Relaxed structures: CaMoO4

Films of CaMoO4 with (001) faces were cut to different thicknesses. Each has the bulk's composition, and bare surfaces. The in-plane lattice was held at the bulk's, and all atoms relaxed.

The (001) surface of CaMoO4 (I41/a), 5.5 Å film, relaxed in LDA:
12
Lattice="5.1351 0 0 0 5.1351 0 0 0 17.6952" pbc="T T F"
O 4.058 1.65 6.584
O 1.077 3.485 6.584
Ca 2.568 0 7.541
Mo 0 2.568 7.595
O 1.013 1.322 8.439
O 4.122 3.813 8.439
O 3.581 1.322 9.256
O 1.554 3.813 9.256
Mo 2.568 2.568 10.1
Ca 0 0 10.154
O 1.491 1.65 11.111
O 3.644 3.485 11.111

The (001) surface of CaMoO4 (I41/a), 8.3 Å film, relaxed in LDA:
18
Lattice="5.1351 0 0 0 5.1351 0 0 0 20.4608" pbc="T T F"
O 4.001 1.696 6.573
O 1.134 3.439 6.573
Ca 2.568 0 7.545
Mo 0 2.568 7.567
O 0.917 1.276 8.433
O 4.218 3.859 8.433
O 3.46 1.371 9.271
O 1.676 3.764 9.271
Ca 0 0 10.23
Mo 2.568 2.568 10.23
O 1.371 1.676 11.19
O 3.764 3.46 11.19
O 3.859 0.917 12.028
O 1.276 4.218 12.028
Mo 2.568 0 12.894
Ca 0 2.568 12.915
O 1.696 1.134 13.888
O 3.439 4.001 13.888

The (001) surface of CaMoO4 (I41/a), 11.1 Å film, relaxed in LDA:
24
Lattice="5.1351 0 0 0 5.1351 0 0 0 23.2264" pbc="T T F"
O 4.008 1.688 6.568
O 1.127 3.447 6.568
Ca 2.568 0 7.544
Mo 0 2.568 7.562
O 0.925 1.291 8.44
O 4.21 3.844 8.44
O 3.452 1.335 9.266
O 1.683 3.8 9.266
Ca 0 0 10.225
Mo 2.568 2.568 10.199
O 1.343 1.756 11.18
O 3.792 3.379 11.18
O 3.792 0.811 12.046
O 1.343 4.324 12.046
Mo 2.568 0 13.028
Ca 0 2.568 13.001
O 1.683 1.233 13.96
O 3.452 3.903 13.96
O 4.21 1.276 14.787
O 0.925 3.859 14.787
Mo 0 0 15.664
Ca 2.568 2.568 15.682
O 1.127 0.879 16.658
O 4.008 4.256 16.658
